Relaxed structures: TiSnS4

In a sheet of TiSnS4, a fraction x of the S atoms was replaced by Se. Every composition used one cell of 6 atoms with 4 of these sites, and the atoms and the in-plane lattice relaxed.

A sheet of TiSnSeS3, relaxed in PBE (VASP):
6
Lattice="6.4089 0 0 0 3.5524 0 0 0 15.9452" pbc="T T F"
Se 0.913 1.776 6.416
S 4.488 0 6.554
Sn 3.164 1.776 7.839
Ti 6.379 0 8.194
S 2.087 0 9.382
S 5.401 1.776 9.451
